Crystal record: CdSn2As2 (R-3m)

CdSn2As2 was modelled from NaSn2As2 (R-3m) by replacing Na by Cd.

The geometry is from PBEsol (VASP, 520 eV cutoff) under symmetry constraints. Values from the machine-learned potential PET-MAD-S 1.6 and r2SCAN (VASP) follow a separate relaxation.

Computing times, on virtual CPUs of a shared server
Method | k-points | One run
PBEsol (VASP) | 11×11×11 | 4 min on 1 CPU
r2SCAN (VASP) | 11×11×11 | 2.3 min on 4 CPUs
PET-MAD-S 1.6 | n/a | under 1 s on 1 CPU
One run is the wall time to compute the 5-atom cell from scratch, at fixed geometry with those k-points, plus any analysis of its bands, orbitals and charges, which differs between methods.

The density of states is a broadened average over interpolated bands, and can be 20% or more from the value at the Fermi level itself.

The crystal is trigonal (R-3m). Its primitive cell in POSCAR format:
CdSn2As2
1.0
2.0184 3.496 0
-2.0184 3.496 0
0 -2.3306 8.5105
Cd As Sn
1 2 2
Direct
0 0 0
0.3992 0.3992 0.1975
0.6008 0.6008 0.8025
0.2098 0.2098 0.6295
0.7902 0.7902 0.3705

At 0 K, local-orbital LDA in the program SIESTA finds no imaginary vibration at the zone centre.

Formation energy (eV/atom): PBEsol gives −0.071, PET-MAD-S 1.6 gives −0.076
Volume per atom (Å³): PBEsol gives 24.02, PET-MAD-S 1.6 gives 24.77, r2SCAN gives 24.67
Bulk modulus (GPa): PET-MAD-S 1.6 gives 49
Density of states at E_F (states/eV per atom): PBEsol gives 0.28, r2SCAN gives 0.26
Highest phonon at Γ (cm⁻¹): PET-MAD-S 1.6 gives 179

It has no band gap in PBEsol.